Relaxed structures: SnGe3

One point defect at a time was put into SnGe3: Sn vacancy; H interstitial. The perfect cell has 28 atoms. Its lattice was held, and the atoms relaxed.

A neutral Sn vacancy in SnGe3 (R3m), 28-atom cell, relaxed in r2SCAN (VASP):
{"group": "R3", "cell": {"a": 11.061, "c": 20.504}, "sites": [["Ge", "3a", 0, 0, 0.2911], ["Ge", "3a", 0, 0, 0.4114], ["Ge", "3a", 0, 0, 0.7838], ["Ge", "9b", 0.033, 0.1772, 0.9534], ["Ge", "9b", 0.0455, 0.2323, 0.0744], ["Ge", "9b", 0.0464, 0.2399, 0.4468], ["Ge", "9b", 0.1424, 0.7132, 0.4112], ["Ge", "9b", 0.1429, 0.7131, 0.7837], ["Ge", "9b", 0.147, 0.7213, 0.2897], ["Sn", "9b", 0.0579, 0.2542, 0.5779], ["Sn", "9b", 0.1451, 0.732, 0.9141]]}

A neutral H interstitial in SnGe3 (R3m), 28-atom cell, relaxed in r2SCAN (VASP):
29
Lattice="-2.0903 6.0341 -6.8347 -6.2709 1.2068 6.8347 4.1806 4.8273 6.8347" pbc="T T T"
Ge -1.972 3.629 -2.576
Ge -0.068 7.226 -2.557
Ge -4.144 7.329 -2.581
Ge -2.082 3.638 -0.126
Ge -4.185 7.225 -0.13
Ge -0.005 7.227 -0.1
Sn -0.008 2.414 0.844
Sn -6.285 6.036 0.824
Sn 0.036 9.671 0.765
Sn -2.104 6.04 0.856
Ge 0.376 9.867 3.364
Ge -4.188 2.384 3.461
Ge -0.001 2.469 3.495
Ge -2.129 5.944 3.506
Ge -6.209 6.04 3.479
Ge 2.087 6.043 3.52
Ge -4.303 9.64 3.502
H -1.043 9.053 3.853
Ge -4.184 4.769 4.265
Ge 0.006 4.854 4.297
Ge -2.458 8.239 4.387
Ge -4.185 4.811 6.719
Ge -0.022 4.814 6.748
Ge -2.136 8.419 6.788
Sn 0.011 7.239 7.648
Sn -2.112 3.59 7.688
Sn -4.215 7.205 7.717
Ge -2.091 6.023 11.065
Ge -2.07 6.057 13.505

A neutral H interstitial in SnGe3 (R3m), 28-atom cell, relaxed in PBEsol (GPAW):
29
Lattice="-2.0872 6.0252 -6.83 -6.2615 1.205 6.83 4.1744 4.8201 6.83" pbc="T T T"
Ge -1.963 3.62 -2.576
Ge -0.071 7.213 -2.557
Ge -4.144 7.326 -2.58
Ge -2.077 3.634 -0.122
Ge -4.18 7.212 -0.125
Ge -0.005 7.214 -0.098
Sn -0.009 2.41 0.847
Sn -6.278 6.029 0.829
Sn 0.034 9.656 0.761
Sn -2.101 6.031 0.858
Ge 0.39 9.861 3.351
Ge -4.185 2.382 3.453
Ge 0.001 2.465 3.489
Ge -2.121 5.926 3.498
Ge -6.194 6.035 3.473
Ge 2.086 6.033 3.517
Ge -4.301 9.631 3.495
H -1.04 9.039 3.847
Ge -4.179 4.761 4.261
Ge 0.01 4.845 4.292
Ge -2.467 8.217 4.387
Ge -4.18 4.804 6.718
Ge -0.026 4.806 6.747
Ge -2.131 8.408 6.793
Sn 0.013 7.229 7.645
Sn -2.112 3.583 7.686
Sn -4.21 7.194 7.716
Ge -2.088 6.016 11.053
Ge -2.067 6.05 13.497
